Relaxed structures: RhCo

In RhCo, one Rh atom in 16 was replaced by Ni, Ag or Au. All runs used one cell of 32 atoms, in which the atoms and the lattice relaxed.

RhCo (R-3m), spin-polarized, relaxed in r2SCAN+rVV10:
{"group": "R-3m", "cell": {"a": 2.621, "c": 12.614}, "sites": [["Co", "3b", 0, 0, 0.5], ["Rh", "3a", 0, 0, 0]]}

Ni substituting for Rh in RhCo (R-3m), 1 in 16, spin-polarized, relaxed in PBE:
{"group": "R-3m", "cell": {"a": 10.534, "c": 12.715}, "sites": [["Co", "3b", 0, 0, 0.5], ["Co", "9d", 0, 0.5, 0.5], ["Co", "18g", 0, 0.2497, 0.5], ["Co", "18h", 0.0816, 0.1632, 0.1649], ["Ni", "3a", 0, 0, 0], ["Rh", "9e", 0, 0.5, 0], ["Rh", "18f", 0, 0.248, 0], ["Rh", "18h", 0.0836, 0.1671, 0.6669]]}

Ni substituting for Rh in RhCo (R-3m), 1 in 16, spin-polarized, relaxed in r2SCAN+rVV10:
{"group": "R-3m", "cell": {"a": 10.45, "c": 12.586}, "sites": [["Co", "3b", 0, 0, 0.5], ["Co", "9d", 0, 0.5, 0.5], ["Co", "18g", 0, 0.2497, 0.5], ["Co", "18h", 0.0813, 0.1625, 0.1648], ["Ni", "3a", 0, 0, 0], ["Rh", "9e", 0, 0.5, 0], ["Rh", "18f", 0, 0.2478, 0], ["Rh", "18h", 0.0837, 0.1674, 0.6667]]}

Ag substituting for Rh in RhCo (R-3m), 1 in 16, spin-polarized, relaxed in PBE:
{"group": "R-3m", "cell": {"a": 10.603, "c": 12.768}, "sites": [["Ag", "3a", 0, 0, 0], ["Co", "3b", 0, 0, 0.5], ["Co", "9d", 0, 0.5, 0.5], ["Co", "18g", 0, 0.2492, 0.5], ["Co", "18h", 0.0868, 0.1736, 0.1678], ["Rh", "9e", 0, 0.5, 0], ["Rh", "18f", 0, 0.2536, 0], ["Rh", "18h", 0.0832, 0.1665, 0.6676]]}

Ag substituting for Rh in RhCo (R-3m), 1 in 16, spin-polarized, relaxed in r2SCAN+rVV10:
{"group": "R-3m", "cell": {"a": 10.524, "c": 12.631}, "sites": [["Ag", "3a", 0, 0, 0], ["Co", "3b", 0, 0, 0.5], ["Co", "9d", 0, 0.5, 0.5], ["Co", "18g", 0, 0.2471, 0.5], ["Co", "18h", 0.0868, 0.1735, 0.1669], ["Rh", "9e", 0, 0.5, 0], ["Rh", "18f", 0, 0.2539, 0], ["Rh", "18h", 0.0832, 0.1665, 0.6678]]}

Au substituting for Rh in RhCo (R-3m), 1 in 16, spin-polarized, relaxed in PBE:
{"group": "R-3m", "cell": {"a": 10.61, "c": 12.766}, "sites": [["Au", "3a", 0, 0, 0], ["Co", "3b", 0, 0, 0.5], ["Co", "9d", 0, 0.5, 0.5], ["Co", "18g", 0, 0.2492, 0.5], ["Co", "18h", 0.0867, 0.1734, 0.1678], ["Rh", "9e", 0, 0.5, 0], ["Rh", "18f", 0, 0.2537, 0], ["Rh", "18h", 0.0831, 0.1663, 0.6675]]}

Au substituting for Rh in RhCo (R-3m), 1 in 16, spin-polarized, relaxed in r2SCAN+rVV10:
{"group": "R-3m", "cell": {"a": 10.529, "c": 12.63}, "sites": [["Au", "3a", 0, 0, 0], ["Co", "3b", 0, 0, 0.5], ["Co", "9d", 0, 0.5, 0.5], ["Co", "18g", 0, 0.2472, 0.5], ["Co", "18h", 0.087, 0.174, 0.1669], ["Rh", "9e", 0, 0.5, 0], ["Rh", "18f", 0, 0.2541, 0], ["Rh", "18h", 0.0831, 0.1662, 0.6678]]}
